RhAuCuZn (Pmmm)

The starting structure is a calculated one from the Alexandria database (agm005188664).

Method
Structure relaxed by PBEsol in our DFT code. Relaxed separately: the machine-learned potential SevenNet-l3i5.

Computing times, on virtual CPUs of a shared AMD EPYC server
Method | k-points | One run
PBEsol (our DFT code) | 10×9×9 | 38 s on 1 CPU
r2SCAN (our DFT code) | 10×9×9 | 54 s on 1 CPU
rMS-RPBEl (VASP) | 10×9×9 | not given
HSE06 (our DFT code) | 8×7×7 | 48 s on 2 CPUs
SevenNet-l3i5 | n/a | under 1 s on 1 CPU
One run is the wall time to compute the 4-atom cell from scratch, at fixed geometry with those k-points, plus any analysis of its bands, orbitals and charges, which differs between methods.

The plasma energy is the unscreened one, from the bands' slopes on the Fermi surface, which was sampled on a fine grid of its own, and not on the k-mesh. It is not the plasmon's energy, which is shifted by transitions between bands. Among metals that have been measured, Drude fits to optical data mostly come within 10% of such values for simple and noble metals. They are up to about 40% lower for transition metals and their compounds, and lower still for strongly correlated ones. The mean over directions is a root mean square. Spin-orbit coupling can matter with Au: in tests on metals with 5d elements, it lowered the plasma energy by 5% typically and 17% at most. The resistivity is only the part that phonons cause in a perfect, ordered crystal, by the Boltzmann equation with harmonic phonons and no thermal expansion. In tests, half of 74 compounds measured 1.1 to 2 times r2SCAN's value, or 1.2 to 2.1 times PBEsol's, in part from their defects. A quarter measured more, carbides often several times as much, and a few about a third less than was computed. Spin-orbit coupling is left out, and can matter with Au: in tests with Ta, W, Re, Ir and Pt, leaving it out put the resistivity 4 to 36% low. The mean over directions is the inverse of the mean conductivity, and is near a polycrystal's value.

Structure
data_RhAuCuZn
_symmetry_space_group_name_H-M 'Pmmm'
_symmetry_Int_Tables_number 47
_cell_length_a 3.511
_cell_length_b 3.864
_cell_length_c 4.046
_cell_angle_alpha 90
_cell_angle_beta 90
_cell_angle_gamma 90
loop_
_atom_site_label
_atom_site_fract_x
_atom_site_fract_y
_atom_site_fract_z
Cu1 0.5 0 0.5
Zn1 0.5 0.5 0
Rh1 0 0 0
Au1 0 0.5 0.5

Properties
Property | Method and value
Formation energy (eV/atom) | PBEsol gives −0.184, SevenNet-l3i5 gives −0.171
Volume per atom (Å³) | PBEsol gives 13.72, SevenNet-l3i5 gives 14.64
Resistivity from phonons at 300 K (mean over directions), in μΩ cm | PBEsol gives 9.11
Drude plasma energy (mean over directions), in eV | PBEsol gives 5.36

It has no band gap in PBEsol. It has none in HSE06 either.

Stability
At 0 K, PBEsol finds no imaginary vibration in a supercell of 192 atoms, though r2SCAN in our DFT code finds an imaginary vibration in a supercell of 576 atoms, which may only come from too few k-points.